Li5H4F (C2/m)

Li5H4F was modelled from Na5H4F (C2/m) by replacing Na by Li.

r2SCAN: meta-GGA DFT (our DFT code), gave the structure
HSE06: hybrid DFT (our DFT code), at the r2SCAN geometry
PBEsol: plane-wave DFT (our DFT code), relaxed for itself
RPA@r2SCAN: random-phase approximation (VASP), at the r2SCAN geometry

Computing times, on virtual CPUs of a shared Intel Xeon server
Method | k-points | One run
r2SCAN (our DFT code) | 9×9×9 | 2.4 min on 2 CPUs
r2SCAN (VASP) | 9×9×9 | not given
PBEsol (our DFT code) | 9×9×9 | 3.6 min on 1 CPU
r2SCAN+D4 (our DFT code) | 9×9×9 | 2.4 min on 1 CPU
r2SCANh (our DFT code) | 5×5×5 | 92 s on 1 CPU
HSE06 (our DFT code) | 9×9×9 | 1.8 min on 4 CPUs
RPA@r2SCAN (VASP) | n/a | not given
One run is the wall time to compute the 10-atom cell from scratch, at fixed geometry with those k-points, plus any analysis of its bands, orbitals and charges, which differs between methods. The RPA's time for a cell covers about twenty starts of its program, on the primitive cell and several k-meshes, which count as one run.

The RPA's numerical error is about 5 meV per atom in a crystal with a clear gap and 15 in one without, or at times three times that, so it doesn't resolve smaller differences.

Monoclinic, C2/m (No. 12), with a = 9.413 Å, b = 2.831 Å, c = 6.951 Å, β = 119.6°
H 4i (0.199, 0, 0.299), 4i (0.399, 0, 0.098)
F 2c (0, 0, 1/2)
Li 2a (0, 0, 0), 4i (0.200, 0, 0.800), 4i (0.598, 0, 0.401)

Property | Method and value
Band gap (eV) | r2SCAN gives 4.75, HSE06 gives 5.17, PBEsol gives 3.88
Formation energy (eV/atom) | r2SCAN gives −0.999, PBEsol gives −0.938, RPA@r2SCAN gives −1.006
Volume per atom (Å³) | r2SCAN gives 8.06, PBEsol gives 7.98
Harmonic-mean electron mass (m_e) | r2SCAN gives 0.851, HSE06 gives 0.813, PBEsol gives 0.678
Harmonic-mean hole mass (m_e) | r2SCAN gives 0.86, HSE06 gives 0.78, PBEsol gives 0.77

In r2SCAN the gap is indirect; the valence edge is mainly H s.

At 0 K, the machine-learned potential SevenNet-l3i5 finds no imaginary vibration in a supercell of 40 atoms.